Hf3ZrGeSi (C2)

This crystal was modelled from Hf4GeSi (I422) by replacing 25% of the Hf by Zr in an ordered pattern.

The DFT code relaxed the cell in r2SCAN, with the DFT code's soft PAW datasets, plane waves to 500 eV, Gaussian smearing of 0.1 eV. A copy was also relaxed with the hybrid HSE06, PBEsol and the machine-learned potential PET-MAD-S 1.6.

Computing times, on virtual CPUs of a shared AMD EPYC server
Method | k-points | One run
r2SCAN | 9×9×9 | 3.7 min on 1 CPU
PBEsol | 9×9×9 | 2.3 min on 1 CPU
HSE06 | 7×7×7 | 86 s on 6 CPUs
PET-MAD-S 1.6 | n/a | under 1 s on 1 CPU
One run is the wall time to compute the 6-atom cell from scratch, at fixed geometry with those k-points, plus any analysis of its bands, orbitals and charges, which differs between methods.

HSE06 tends to make a metal's bands too wide and its moments too large, so a GGA is often nearer to measurement. The density of states is a broadened average over interpolated bands, and can be 20% or more from the value at the Fermi level itself.

data_Hf3ZrGeSi
_symmetry_space_group_name_H-M 'C2'
_symmetry_Int_Tables_number 5
_cell_length_a 5.263
_cell_length_b 9.31
_cell_length_c 5.362
_cell_angle_alpha 90
_cell_angle_beta 119.38
_cell_angle_gamma 90
loop_
_atom_site_label
_atom_site_fract_x
_atom_site_fract_y
_atom_site_fract_z
Si1 0 0.4997 0
Ge1 0 0.9999 0
Zr1 0 0.094 0.5
Hf1 0.3434 0.2502 0.1866
Hf2 0 0.4059 0.5

Property | r2SCAN | HSE06 | PBEsol | PET-MAD-S 1.6
Formation energy (eV/atom) | −0.766 | −0.792 | −0.771 | −0.766
Volume per atom (Å³) | 19.08 | 19.15 | 18.65 | 19.07
Bulk modulus (GPa) | n/a | n/a | n/a | 121
Density of states within 0.4 eV of E_F (states/eV per atom) | 0.44 | 0.35 | 0.51 | n/a

It has no band gap in r2SCAN. It has none in HSE06 either.

At 0 K, r2SCAN finds no imaginary vibration at the zone centre.